Trigonal Sr5PbTe6 from first principles

This crystal was derived from SrTe (P63/mmc) by replacing 16.7% of the Sr by Pb in an ordered pattern.

We optimised the atoms and lattice with plane-wave r2SCAN in VASP, keeping the symmetry. For comparison we relaxed it with the hybrid HSE06 (VASP) and PBEsol (GPAW).

Computing times, on virtual CPUs of a shared Intel Xeon server
Method | k-points | One run
r2SCAN (VASP) | 4×4×3 | not given
PBEsol (GPAW) | 4×4×3 | 3.2 min on 2 CPUs
mBJ (VASP) | 4×4×3 | not given
HSE06 (VASP) | 2×2×2 | not given
One run is the wall time to compute the 12-atom cell from scratch, at fixed geometry with those k-points, plus any analysis of its bands, orbitals and charges, which differs between methods. Semilocal runs correct the energies, forces and stresses of HSE06 (VASP) for a coarse k-mesh, and a single run's time leaves them out.

Spin-orbit coupling is left out of the properties listed below, though the crystal holds Pb and Te. The HSE06 k-mesh is coarse, which can put its gap about 0.05 eV off.

Property | r2SCAN | HSE06 | PBEsol
Band gap (eV) | 2.42 | 2.77 | 1.97
Formation energy (eV/atom) | −1.723 | −1.642 | −1.439
Volume per atom (Å³) | 37.81 | 37.59 | 36.23
Bulk modulus (GPa) | 36 | n/a | 37
Harmonic-mean electron mass (m_e) | 0.806 | 0.814 | 0.750
Harmonic-mean hole mass (m_e) | 0.64 | n/a | 0.56

In r2SCAN the gap is indirect; the valence edge is mainly Te p; the conduction edge is mainly Pb p and Sr d.

At 0 K, PBEsol finds no imaginary vibration at the zone centre. Its r2SCAN energy of mixing from SrTe and PbTe in the P63/mmc structure is +4 meV/atom.

The crystal is trigonal (P-31m). Its primitive cell in extended XYZ format, in Å:
12
Lattice="-6.984 4.0322 0 -6.984 -4.0322 0 0 0 8.0559" pbc="T T T"
Pb 0 0 0
Sr -4.656 0 0
Sr -9.312 0 0
Sr 0 0 4.028
Sr -4.656 0 4.028
Sr -9.312 0 4.028
Te -6.984 -1.353 2.002
Te -4.664 2.693 2.002
Te -2.32 -1.34 2.002
Te -4.664 -2.693 6.054
Te -2.32 1.34 6.054
Te -6.984 1.353 6.054

Sr has 6 Te at 3.36 to 3.37 Å.